Relaxed structures: IrRh

Biaxial strain was applied to IrRh in the (001) plane. Positive strain is tensile. The atoms and the rest of the lattice relaxed, so that the only stress is the imposed one.

IrRh (P4/mmm), relaxed in PBE (VASP):
{"group": "P4/mmm", "cell": {"a": 2.719, "c": 3.857}, "sites": [["Ir", "1b", 0, 0, 0.5], ["Rh", "1c", 0.5, 0.5, 0]]}

IrRh (P4/mmm), relaxed in vdW-DF-cx (SIESTA):
{"group": "P4/mmm", "cell": {"a": 2.694, "c": 3.82}, "sites": [["Ir", "1b", 0, 0, 0.5], ["Rh", "1c", 0.5, 0.5, 0]]}

IrRh (P4/mmm), -0.75% biaxial strain in the (001) plane, relaxed in PBE (VASP):
{"group": "P4/mmm", "cell": {"a": 2.698, "c": 3.88}, "sites": [["Ir", "1b", 0, 0, 0.5], ["Rh", "1c", 0.5, 0.5, 0]]}

IrRh (P4/mmm), -0.75% biaxial strain in the (001) plane, relaxed in vdW-DF-cx (SIESTA):
{"group": "P4/mmm", "cell": {"a": 2.674, "c": 3.845}, "sites": [["Ir", "1b", 0, 0, 0.5], ["Rh", "1c", 0.5, 0.5, 0]]}

IrRh (P4/mmm), -1.5% biaxial strain in the (001) plane, relaxed in PBE (VASP):
{"group": "P4/mmm", "cell": {"a": 2.678, "c": 3.905}, "sites": [["Ir", "1b", 0, 0, 0.5], ["Rh", "1c", 0.5, 0.5, 0]]}

IrRh (P4/mmm), -1.5% biaxial strain in the (001) plane, relaxed in vdW-DF-cx (SIESTA):
{"group": "P4/mmm", "cell": {"a": 2.654, "c": 3.869}, "sites": [["Ir", "1b", 0, 0, 0.5], ["Rh", "1c", 0.5, 0.5, 0]]}

IrRh (P4/mmm), -2.25% biaxial strain in the (001) plane, relaxed in PBE (VASP):
{"group": "P4/mmm", "cell": {"a": 2.658, "c": 3.93}, "sites": [["Ir", "1b", 0, 0, 0.5], ["Rh", "1c", 0.5, 0.5, 0]]}

IrRh (P4/mmm), -2.25% biaxial strain in the (001) plane, relaxed in r2SCAN (VASP):
{"group": "P4/mmm", "cell": {"a": 2.643, "c": 3.909}, "sites": [["Ir", "1b", 0, 0, 0.5], ["Rh", "1c", 0.5, 0.5, 0]]}

IrRh (P4/mmm), -2.25% biaxial strain in the (001) plane, relaxed in vdW-DF-cx (SIESTA):
{"group": "P4/mmm", "cell": {"a": 2.634, "c": 3.895}, "sites": [["Ir", "1b", 0, 0, 0.5], ["Rh", "1c", 0.5, 0.5, 0]]}

IrRh (P4/mmm), -2.25% biaxial strain in the (001) plane, other dimensions held, relaxed in PBE (VASP):
{"group": "P4/mmm", "cell": {"a": 2.658, "c": 3.856}, "sites": [["Ir", "1b", 0, 0, 0.5], ["Rh", "1c", 0.5, 0.5, 0]]}

IrRh (P4/mmm), -2.25% biaxial strain in the (001) plane, other dimensions held, relaxed in vdW-DF-cx (SIESTA):
{"group": "P4/mmm", "cell": {"a": 2.634, "c": 3.819}, "sites": [["Ir", "1b", 0, 0, 0.5], ["Rh", "1c", 0.5, 0.5, 0]]}
